Relaxed structures: Zn2HfSnO6

In Zn2HfSnO6, one Zn atom in 8 (site 1 of 2) was replaced by B, Ag or Cd. All runs used one cell of 40 atoms, in which the atoms and the lattice relaxed.

B substituting for Zn (site 1 of 2) in Zn2HfSnO6 (R3), 1 in 8, relaxed in PBE:
{"group": "R3", "cell": {"a": 10.629, "c": 14.689}, "sites": [["B", "3a", 0, 0, 0.2438], ["Hf", "3a", 0, 0, 0.5025], ["Hf", "9b", 0.0018, 0.499, 0.4989], ["O", "9b", 0.0008, 0.3167, 0.2475], ["O", "9b", 0.0015, 0.676, 0.7477], ["O", "9b", 0.0069, 0.1869, 0.7445], ["O", "9b", 0.011, 0.1649, 0.4216], ["O", "9b", 0.0145, 0.8412, 0.9145], ["O", "9b", 0.1352, 0.131, 0.2432], ["O", "9b", 0.1701, 0.1531, 0.5893], ["O", "9b", 0.176, 0.024, 0.0696], ["Sn", "3a", 0, 0, 0.9918], ["Sn", "9b", 0.0113, 0.5039, 0.0016], ["Zn", "3a", 0, 0, 0.7199], ["Zn", "9b", 0.0015, 0.4977, 0.2798], ["Zn", "9b", 0.0055, 0.498, 0.7518]]}

Ag substituting for Zn (site 1 of 2) in Zn2HfSnO6 (R3), 1 in 8, spin-polarized, relaxed in PBE:
{"group": "R3", "cell": {"a": 10.73, "c": 14.419}, "sites": [["Ag", "3a", 0, 0, 0.2859], ["Hf", "3a", 0, 0, 0.5019], ["Hf", "9b", 0.0026, 0.4995, 0.502], ["O", "9b", 0.0046, 0.3257, 0.243], ["O", "9b", 0.0077, 0.1626, 0.4073], ["O", "9b", 0.0084, 0.8511, 0.9078], ["O", "9b", 0.0084, 0.6876, 0.7364], ["O", "9b", 0.0097, 0.1832, 0.7398], ["O", "9b", 0.0177, 0.8139, 0.2329], ["O", "9b", 0.1701, 0.1554, 0.5747], ["O", "9b", 0.1755, 0.0191, 0.0739], ["Sn", "3a", 0, 0, 0.0001], ["Sn", "9b", 0.1664, 0.3376, 0.3319], ["Zn", "3a", 0, 0, 0.7753], ["Zn", "9b", 0.0048, 0.5069, 0.7748], ["Zn", "9b", 0.1635, 0.8294, 0.6174]]}

Cd substituting for Zn (site 1 of 2) in Zn2HfSnO6 (R3), 1 in 8, relaxed in PBE (doubtful):
{"group": "R3", "cell": {"a": 10.742, "c": 14.403}, "sites": [["Cd", "3a", 0, 0, 0.2759], ["Hf", "3a", 0, 0, 0.5009], ["Hf", "9b", 0.0041, 0.5007, 0.5021], ["O", "9b", 0.004, 0.3251, 0.2438], ["O", "9b", 0.0075, 0.8508, 0.9088], ["O", "9b", 0.0088, 0.1612, 0.406], ["O", "9b", 0.0088, 0.688, 0.7371], ["O", "9b", 0.0094, 0.1829, 0.74], ["O", "9b", 0.0148, 0.8119, 0.2353], ["O", "9b", 0.1704, 0.155, 0.5745], ["O", "9b", 0.1735, 0.0173, 0.0767], ["Sn", "3a", 0, 0, 0.0011], ["Sn", "9b", 0.1669, 0.3377, 0.3322], ["Zn", "3a", 0, 0, 0.7744], ["Zn", "9b", 0.0005, 0.5037, 0.2829], ["Zn", "9b", 0.0017, 0.5049, 0.7729]]}
